Relaxed structures: Pd3Fe7

In Pd3Fe7, the spins of the Fe atoms were started parallel, alternating in sign from one plane of Fe to the next, or absent. The atoms, the lattice and the sizes of the moments relaxed in each state.

Pd3Fe7 (C2/m), spins ferromagnetic, relaxed in r2SCAN:
{"group": "C2/m", "cell": {"a": 13.601, "b": 3.801, "c": 5.241, "beta": 103.68}, "sites": [["Fe", "2a", 0, 0, 0], ["Fe", "4i", 0.0925, 0.5, 0.2727], ["Fe", "4i", 0.1054, 0.5, 0.7749], ["Fe", "4i", 0.204, 0, 0.5836], ["Pd", "2c", 0, 0, 0.5], ["Pd", "4i", 0.195, 0, 0.0867]]}

Pd3Fe7 (C2/m), spins ferromagnetic, relaxed in PBEsol:
{"group": "C2/m", "cell": {"a": 13.398, "b": 3.664, "c": 5.214, "beta": 101.96}, "sites": [["Fe", "2a", 0, 0, 0], ["Fe", "4i", 0.0945, 0.5, 0.2862], ["Fe", "4i", 0.1032, 0.5, 0.7873], ["Fe", "4i", 0.2014, 0, 0.5928], ["Pd", "2c", 0, 0, 0.5], ["Pd", "4i", 0.1968, 0, 0.0985]]}

Pd3Fe7 (started in C2/m), spins alternating (010) planes, relaxed in r2SCAN:
{"group": "P2/m", "cell": {"a": 5.129, "b": 4.019, "c": 12.94, "beta": 99.22}, "sites": [["Fe", "1a", 0, 0, 0], ["Fe", "1h", 0.5, 0.5, 0.5], ["Fe", "2m", 0.2106, 0, 0.4052], ["Fe", "2m", 0.2949, 0, 0.6017], ["Fe", "2m", 0.4069, 0, 0.7953], ["Fe", "2n", 0.0935, 0.5, 0.7047], ["Fe", "2n", 0.2052, 0.5, 0.8983], ["Fe", "2n", 0.2891, 0.5, 0.0948], ["Pd", "1d", 0.5, 0, 0], ["Pd", "1f", 0, 0.5, 0.5], ["Pd", "2m", 0.0858, 0, 0.1995], ["Pd", "2n", 0.4137, 0.5, 0.3005]]}

Pd3Fe7 (C2/m), spins alternating (010) planes, relaxed in PBEsol:
{"group": "C2/m", "cell": {"a": 12.972, "b": 3.782, "c": 5.08, "beta": 102.33}, "sites": [["Fe", "2a", 0, 0, 0], ["Fe", "4i", 0.0934, 0.5, 0.8028], ["Fe", "4i", 0.1011, 0.5, 0.3025], ["Fe", "4i", 0.2029, 0, 0.5974], ["Pd", "2c", 0, 0, 0.5], ["Pd", "4i", 0.1974, 0, 0.1052]]}

Pd3Fe7 (C2/m), no spin, relaxed in r2SCAN:
{"group": "C2/m", "cell": {"a": 12.908, "b": 3.568, "c": 5.075, "beta": 101.18}, "sites": [["Fe", "2a", 0, 0, 0], ["Fe", "4i", 0.0924, 0.5, 0.8059], ["Fe", "4i", 0.103, 0.5, 0.3078], ["Fe", "4i", 0.2011, 0, 0.586], ["Pd", "2c", 0, 0, 0.5], ["Pd", "4i", 0.1956, 0, 0.1015]]}

Pd3Fe7 (C2/m), no spin, relaxed in PBEsol:
{"group": "C2/m", "cell": {"a": 12.856, "b": 3.556, "c": 5.053, "beta": 101.28}, "sites": [["Fe", "2a", 0, 0, 0], ["Fe", "4i", 0.0933, 0.5, 0.8049], ["Fe", "4i", 0.1021, 0.5, 0.3051], ["Fe", "4i", 0.201, 0, 0.5878], ["Pd", "2c", 0, 0, 0.5], ["Pd", "4i", 0.1959, 0, 0.1025]]}
